Relaxed structures: TiMo2S6

Sheets with different numbers of layers were taken from layered TiMo2S6, stacked as in the bulk. Each sheet stands free in vacuum, and its atoms and in-plane lattice relaxed.

TiMo2S6 (Cm), relaxed in r2SCAN+rVV10:
{"group": "Cm", "cell": {"a": 12.297, "b": 3.219, "c": 9.609, "beta": 120.13}, "sites": [["Mo", "2a", 0.338, 0, 0.6752], ["Mo", "2a", 0.4934, 0.5, 0.9867], ["S", "2a", 0.0026, 0, 0.7453], ["S", "2a", 0.114, 0, 0.478], ["S", "2a", 0.1633, 0.5, 0.0792], ["S", "2a", 0.2728, 0.5, 0.8045], ["S", "2a", 0.3359, 0, 0.4201], ["S", "2a", 0.4449, 0, 0.1365], ["Ti", "2a", 0.1711, 0.5, 0.3406]]}

A sheet of TiMo2S6 (Cm), 1 layer, relaxed in r2SCAN+D3(BJ):
9
Lattice="3.2155 0 0 -1.6077 8.3989 0 0 0 16.1748" pbc="T T F"
S 1.608 6.506 6.506
S 1.608 0.903 6.589
S 0 3.775 6.562
Ti 1.608 2.871 8.089
Mo 0 5.678 8.089
Mo 1.608 8.279 8.089
S 1.608 0.903 9.588
S 0 3.775 9.615
S 1.608 6.506 9.672

A sheet of TiMo2S6 (Cm), 1 layer, relaxed in rVV10:
9
Lattice="3.2531 0 0 -1.6265 8.5058 0 0 0 16.1748" pbc="T T F"
S 0 3.817 6.544
S 1.627 6.591 6.487
S 1.627 0.919 6.566
Ti 1.627 2.901 8.089
Mo 0 5.743 8.089
Mo 1.627 8.396 8.089
S 1.627 0.919 9.611
S 0 3.817 9.634
S 1.627 6.591 9.691

A sheet of TiMo2S6 (Cm), 1 layer, relaxed in r2SCAN+rVV10:
9
Lattice="3.2166 0 0 -1.6083 8.4036 0 0 0 16.1748" pbc="T T F"
S 1.608 6.51 6.507
S 1.608 0.903 6.588
S 0 3.777 6.562
Ti 1.608 2.872 8.089
Mo 0 5.68 8.089
Mo 1.608 8.286 8.089
S 1.608 0.903 9.589
S 0 3.777 9.616
S 1.608 6.51 9.671

A sheet of TiMo2S6 (Cm), 2 layers, relaxed in r2SCAN+D3(BJ):
18
Lattice="3.2144 0 0 -1.6072 8.4 0 0 0 22.2227" pbc="T T F"
S 1.607 6.505 6.51
S 1.607 0.899 6.591
S 0 3.774 6.56
Ti 1.607 2.864 8.089
Mo 0 5.674 8.092
Mo 1.607 8.279 8.094
S 1.607 0.904 9.588
S 0 3.768 9.609
S 1.607 6.504 9.668
S 0 1.876 12.635
S 1.607 4.738 12.619
S 0 7.473 12.556
Mo 1.607 0.85 14.128
Ti 0 3.834 14.142
Mo 1.607 6.642 14.134
S 0 1.867 15.633
S 1.607 4.743 15.667
S 0 7.476 15.714

A sheet of TiMo2S6 (Cm), 2 layers, relaxed in rVV10:
18
Lattice="3.2552 0 0 -1.6276 8.5152 0 0 0 22.2227" pbc="T T F"
S 0 3.823 6.526
S 1.628 6.598 6.483
S 1.628 0.918 6.552
Ti 1.628 2.896 8.073
Mo 0 5.742 8.082
Mo 1.628 8.413 8.081
S 1.628 0.923 9.599
S 0 3.813 9.613
S 1.628 6.599 9.671
S 0 1.905 12.625
S 1.628 4.794 12.614
S 0 7.577 12.552
Mo 1.628 0.876 14.141
Mo 1.628 6.722 14.145
Ti 0 3.876 14.158
S 0 1.894 15.671
S 1.628 4.8 15.699
S 0 7.579 15.742

A sheet of TiMo2S6 (Cm), 2 layers, relaxed in r2SCAN+rVV10:
18
Lattice="3.2176 0 0 -1.6088 8.4094 0 0 0 22.2227" pbc="T T F"
S 0 3.779 6.54
S 1.609 6.513 6.493
S 1.609 0.9 6.571
Ti 1.609 2.868 8.069
Mo 0 5.679 8.074
Mo 1.609 8.292 8.076
S 1.609 0.905 9.572
S 0 3.772 9.592
S 1.609 6.513 9.65
S 1.609 4.742 12.636
S 0 7.481 12.574
S 0 1.877 12.652
Mo 1.609 0.853 14.147
Ti 0 3.837 14.162
Mo 1.609 6.647 14.152
S 0 1.867 15.653
S 1.609 4.748 15.686
S 0 7.484 15.731
